Relaxed structures: TaNO

In TaNO, one O atom in 8 was replaced by F or P. All runs used one cell of 24 atoms, in which the atoms and the lattice relaxed.

F substituting for O in TaNO (P21/c), 1 in 8, relaxed in r2SCAN (VASP):
24
Lattice="4.1041 -0.0186 5.1153 -5.0171 5.0745 0.0243 -4.9655 -5.0236 0.0194" pbc="T T T"
N -7.192 1.329 0.121
N -2.222 1.333 0.124
O -5.434 -0.865 0.81
O -0.432 -0.848 0.801
Ta -8.646 0.191 1.083
Ta -3.71 0.219 1.124
Ta -1.7 -2.304 1.475
Ta -1.812 2.818 1.505
F -5.001 -3.36 1.775
O -4.985 1.662 1.799
N -3.212 -1.236 2.481
N -3.27 3.828 2.501
N -2.726 -3.8 2.668
N -2.652 1.241 2.665
O -0.914 3.403 3.348
O -0.891 -1.671 3.357
Ta -4.125 -2.691 3.743
Ta -4.156 2.311 3.687
Ta -2.128 -0.203 4.016
Ta 2.811 -0.209 4.03
O -0.416 0.867 4.304
O -5.44 0.915 4.405
N 1.357 -1.293 5.035
N -3.647 -1.247 5.053

P substituting for O in TaNO (P21/c), 1 in 8, spin-polarized, relaxed in r2SCAN (VASP):
24
Lattice="4.1397 -0.0502 5.0633 -5.1002 5.2589 0.0242 -4.9534 -5.114 0.0068" pbc="T T T"
N -2.287 1.338 0.123
N -7.215 1.42 0.111
O -0.43 -0.801 0.863
O -5.575 -0.548 0.915
P -4.718 -2.991 1.046
Ta -8.637 0.187 1.118
Ta -3.783 0.249 1.141
Ta -1.67 -2.371 1.479
Ta -1.965 2.782 1.574
O -4.989 1.936 1.729
N -3.205 -1.203 2.49
N -3.313 3.986 2.589
N -2.67 -3.883 2.661
N -2.8 1.295 2.677
O -0.931 -1.744 3.412
O -1.008 3.327 3.4
Ta -4.157 -2.739 3.665
Ta -4.33 2.434 3.762
Ta -2.159 -0.151 4.033
Ta 2.854 -0.249 4.016
O -5.377 0.712 4.07
O -0.394 0.811 4.168
N -3.625 -1.333 5.033
N 1.419 -1.328 5.059

P substituting for O in TaNO (P21/c), 1 in 8, spin-polarized, relaxed in PBE (VASP):
24
Lattice="4.1477 -0.0483 5.0793 -5.1271 5.2824 0.0403 -4.9823 -5.1397 0.0203" pbc="T T T"
N -2.285 1.345 0.13
N -7.248 1.426 0.13
O -0.435 -0.819 0.865
O -5.598 -0.561 0.923
P -4.736 -3 1.07
Ta -8.686 0.187 1.144
Ta -3.802 0.26 1.153
Ta -1.7 -2.385 1.491
Ta -1.975 2.796 1.59
O -5.035 1.93 1.772
N -3.244 -1.211 2.506
N -3.343 3.998 2.61
N -2.694 -3.907 2.685
N -2.817 1.302 2.699
O -0.948 -1.747 3.433
O -1.016 3.354 3.413
Ta -4.187 -2.757 3.693
Ta -4.359 2.445 3.795
Ta 2.853 -0.258 4.031
Ta -2.186 -0.158 4.062
O -5.43 0.728 4.139
O -0.413 0.829 4.202
N -3.66 -1.338 5.068
N 1.404 -1.326 5.078
